Relaxed structures: Tl2PdHgCl6

Shear strain was applied to Tl2PdHgCl6 between [001] and [010]. The strain is the decrease of the right angle between them, in hundredths of a radian. Indices refer to the conventional cell of the ordered crystal (C2/m). Only the atoms relaxed in the strained cells.

Tl2PdHgCl6 (C2/m), relaxed in LDA (SIESTA):
{"group": "C2/m", "cell": {"a": 11.294, "b": 6.591, "c": 7.426, "beta": 118.1}, "sites": [["Cl", "4i", 0.2407, 0, 0.1589], ["Cl", "8j", 0.0551, 0.2563, 0.3316], ["Hg", "2a", 0, 0, 0], ["Pd", "2d", 0, 0.5, 0.5], ["Tl", "4i", 0.2195, 0, 0.7196]]}

Tl2PdHgCl6 (C2/m), +1.5% shear strain between [001] and [010], relaxed in r2SCAN (our DFT code):
{"group": "P-1", "cell": {"a": 6.787, "b": 6.827, "c": 8.031, "alpha": 66.43, "beta": 67.24, "gamma": 61.23}, "sites": [["Cl", "2i", 0.2076, 0.6832, 0.3435], ["Cl", "2i", 0.2245, 0.2192, 0.8741], ["Cl", "2i", 0.3173, 0.7852, 0.6585], ["Hg", "1a", 0, 0, 0], ["Pd", "1h", 0.5, 0.5, 0.5], ["Tl", "2i", 0.2121, 0.214, 0.3041]]}

Tl2PdHgCl6 (C2/m), +1.5% shear strain between [001] and [010], relaxed in PBEsol (our DFT code):
{"group": "P-1", "cell": {"a": 6.656, "b": 6.696, "c": 7.927, "alpha": 67.17, "beta": 67.98, "gamma": 61.55}, "sites": [["Cl", "2i", 0.2045, 0.6817, 0.3443], ["Cl", "2i", 0.2266, 0.222, 0.8722], ["Cl", "2i", 0.319, 0.7886, 0.6573], ["Hg", "1a", 0, 0, 0], ["Pd", "1h", 0.5, 0.5, 0.5], ["Tl", "2i", 0.2088, 0.2109, 0.3054]]}

Tl2PdHgCl6 (C2/m), +3% shear strain between [001] and [010], relaxed in r2SCAN (our DFT code):
{"group": "P-1", "cell": {"a": 6.767, "b": 6.847, "c": 8.032, "alpha": 66.03, "beta": 67.65, "gamma": 61.23}, "sites": [["Cl", "2i", 0.2039, 0.6831, 0.3447], ["Cl", "2i", 0.227, 0.2167, 0.8742], ["Cl", "2i", 0.3177, 0.7818, 0.6594], ["Hg", "1a", 0, 0, 0], ["Pd", "1h", 0.5, 0.5, 0.5], ["Tl", "2i", 0.2112, 0.215, 0.304]]}

Tl2PdHgCl6 (C2/m), +3% shear strain between [001] and [010], relaxed in PBEsol (our DFT code):
{"group": "P-1", "cell": {"a": 6.637, "b": 6.715, "c": 7.928, "alpha": 66.76, "beta": 68.39, "gamma": 61.55}, "sites": [["Cl", "2i", 0.2009, 0.6818, 0.3454], ["Cl", "2i", 0.2288, 0.2197, 0.8726], ["Cl", "2i", 0.3197, 0.7853, 0.6578], ["Hg", "1a", 0, 0, 0], ["Pd", "1h", 0.5, 0.5, 0.5], ["Tl", "2i", 0.2078, 0.2121, 0.3053]]}

Tl2PdHgCl6 (C2/m), +3% shear strain between [001] and [010], relaxed in LDA (SIESTA):
{"group": "P-1", "cell": {"a": 6.5, "b": 6.577, "c": 7.427, "alpha": 65.2, "beta": 66.8, "gamma": 60.54}, "sites": [["Cl", "2i", 0.1923, 0.6856, 0.337], ["Cl", "2i", 0.2477, 0.2336, 0.8413], ["Cl", "2i", 0.3091, 0.7897, 0.6732], ["Hg", "1a", 0, 0, 0], ["Pd", "1h", 0.5, 0.5, 0.5], ["Tl", "2i", 0.221, 0.2185, 0.2801]]}

Tl2PdHgCl6 (C2/m), +4.5% shear strain between [001] and [010], relaxed in r2SCAN (our DFT code):
{"group": "P-1", "cell": {"a": 6.747, "b": 6.868, "c": 8.033, "alpha": 65.63, "beta": 68.05, "gamma": 61.23}, "sites": [["Cl", "2i", 0.2001, 0.683, 0.3461], ["Cl", "2i", 0.2294, 0.2143, 0.8745], ["Cl", "2i", 0.3183, 0.7784, 0.66], ["Hg", "1a", 0, 0, 0], ["Pd", "1h", 0.5, 0.5, 0.5], ["Tl", "2i", 0.2103, 0.2161, 0.3037]]}

Tl2PdHgCl6 (C2/m), +4.5% shear strain between [001] and [010], relaxed in PBEsol (our DFT code):
{"group": "P-1", "cell": {"a": 6.618, "b": 6.735, "c": 7.929, "alpha": 66.36, "beta": 68.79, "gamma": 61.56}, "sites": [["Cl", "2i", 0.1972, 0.6818, 0.3466], ["Cl", "2i", 0.2311, 0.2174, 0.873], ["Cl", "2i", 0.3205, 0.7821, 0.6583], ["Hg", "1a", 0, 0, 0], ["Pd", "1h", 0.5, 0.5, 0.5], ["Tl", "2i", 0.2069, 0.2132, 0.305]]}

Tl2PdHgCl6 (C2/m), +4.5% shear strain between [001] and [010], relaxed in LDA (SIESTA):
{"group": "P-1", "cell": {"a": 6.482, "b": 6.593, "c": 7.429, "alpha": 92.58, "beta": 112.8, "gamma": 119.41}, "sites": [["Cl", "2i", 0.0938, 0.7855, 0.3247], ["Cl", "2i", 0.1284, 0.3162, 0.3399], ["Cl", "2i", 0.4811, 0.2299, 0.1582], ["Hg", "1a", 0, 0, 0], ["Pd", "1g", 0, 0.5, 0.5], ["Tl", "2i", 0.4401, 0.2183, 0.7202]]}
